Pb3Ge3Si2 (Pmm2)

Pb3Ge3Si2 was built from Sn3Ge3Si2 (Pmm2; itself made from Ge by substitution) by replacing Sn by Pb.

How was it computed?
The geometry is from r2SCAN (our DFT code, 500 eV cutoff) under symmetry constraints. Values from PBEsol (our DFT code), the machine-learned potential PET-OMat-S and optPBE-vdW (VASP) follow a separate relaxation.

Computing times, on virtual CPUs of a shared AMD EPYC server
Method | k-points | One run
r2SCAN (our DFT code) | 9×9×3 | 1.9 min on 1 CPU
r2SCAN (VASP) | 9×9×3 | not given
PBEsol (our DFT code) | 9×9×3 | 68 s on 1 CPU
optPBE-vdW (VASP) | 9×9×3 | not given
LAK (VASP) | 9×9×3 | not given
HSE06 (our DFT code) | 9×9×3 | 2.2 min on 8 CPUs
M06-SX (VASP) | 5×5×2 | not given
PET-OMat-S | n/a | under 1 s on 1 CPU
One run is the wall time to compute the 8-atom cell from scratch, at fixed geometry with those k-points, plus any analysis of its bands, orbitals and charges, which differs between methods.

optPBE-vdW is a nonlocal van der Waals functional whose exchange was fitted to molecular dimers. The density of states is a broadened average over interpolated bands, and can be 20% or more from the value at the Fermi level itself.

What does the calculation predict?
Property | Method and value
Formation energy (eV/atom) | r2SCAN gives 0.268, PBEsol gives 0.300, PET-OMat-S gives 0.283
Volume per atom (Å³) | r2SCAN gives 28.52, PBEsol gives 28.25, PET-OMat-S gives 29.57, optPBE-vdW gives 30.06
Bulk modulus (GPa) | PBEsol gives 49, PET-OMat-S gives 42
Density of states at E_F (states/eV per atom) | r2SCAN gives 0.13, PBEsol gives 0.16, optPBE-vdW gives 0.16
Shear modulus (GPa) | PBEsol gives 20, PET-OMat-S gives 13
Debye temperature from elasticity (K) | PBEsol gives 192, PET-OMat-S gives 155

It has no band gap in r2SCAN. It has none in HSE06 either.

What is known of its stability?
At 0 K, PBEsol finds no imaginary vibration at the zone centre, though PET-OMat-S finds a vibration that is very soft or unstable. In r2SCAN it is unstable against its elements.

Where are the atoms?
The crystal is orthorhombic (Pmm2). Its primitive cell in POSCAR format:
Pb3Ge3Si2
1.0
4.3326 0 0
0 4.1729 0
0 0 12.6194
Si Ge Pb
2 3 3
Direct
0 0 0.9848
0.5 0.5 0.7287
0 0.5 0.4069
0 0 0.5169
0.5 0 0.624
0.5 0 0.1083
0.5 0.5 0.2766
0 0.5 0.8538